Relaxed structures: Si2GeSn

In Si2GeSn, one Sn atom in 8 was replaced by P, Sb or Er. All runs used one cell of 32 atoms, in which the atoms and the lattice relaxed.

P substituting for Sn in Si2GeSn (P-4m2), 1 in 8, relaxed in PBEsol (our DFT code):
{"group": "I-42m", "cell": {"a": 11.441, "c": 11.483}, "sites": [["Ge", "16j", 0.0025, 0.2468, 0.754], ["P", "2a", 0, 0, 0], ["Si", "8i", 0.1155, 0.1155, 0.1243], ["Si", "8i", 0.127, 0.127, 0.6344], ["Si", "16j", 0.1237, 0.3722, 0.3632], ["Sn", "2b", 0, 0, 0.5], ["Sn", "4c", 0, 0.5, 0], ["Sn", "8i", 0.2472, 0.2472, 0.9985]]}

Sb substituting for Sn in Si2GeSn (P-4m2), 1 in 8, relaxed in PBEsol (our DFT code):
{"group": "I-42m", "cell": {"a": 11.534, "c": 11.585}, "sites": [["Ge", "16j", 0.0017, 0.2502, 0.7499], ["Sb", "2a", 0, 0, 0], ["Si", "8i", 0.1254, 0.1254, 0.6342], ["Si", "8i", 0.1266, 0.1266, 0.1361], ["Si", "16j", 0.1244, 0.3747, 0.3651], ["Sn", "2b", 0, 0, 0.5], ["Sn", "4c", 0, 0.5, 0], ["Sn", "8i", 0.2498, 0.2498, 0.4984]]}

Sb substituting for Sn in Si2GeSn (P-4m2), 1 in 8, relaxed in LDA (CP2K):
{"group": "I-42m", "cell": {"a": 11.41, "c": 11.377}, "sites": [["Ge", "16j", 0.0017, 0.2503, 0.2498], ["Sb", "2b", 0, 0, 0.5], ["Si", "8i", 0.1252, 0.1252, 0.1338], ["Si", "8i", 0.1272, 0.1272, 0.6361], ["Si", "16j", 0.1245, 0.3747, 0.8656], ["Sn", "2a", 0, 0, 0], ["Sn", "4c", 0, 0.5, 0], ["Sn", "8i", 0.2495, 0.2495, 0.9984]]}

Er substituting for Sn in Si2GeSn (P-4m2), 1 in 8, spin-polarized, relaxed in PBEsol (our DFT code):
{"group": "I-42m", "cell": {"a": 11.445, "c": 11.887}, "sites": [["Er", "2a", 0, 0, 0], ["Ge", "16j", 0.0002, 0.2541, 0.2582], ["Si", "8i", 0.1252, 0.1252, 0.1535], ["Si", "8i", 0.1283, 0.1283, 0.6296], ["Si", "16j", 0.1206, 0.3722, 0.8677], ["Sn", "2b", 0, 0, 0.5], ["Sn", "4c", 0, 0.5, 0], ["Sn", "8i", 0.2421, 0.2421, 0.0016]]}
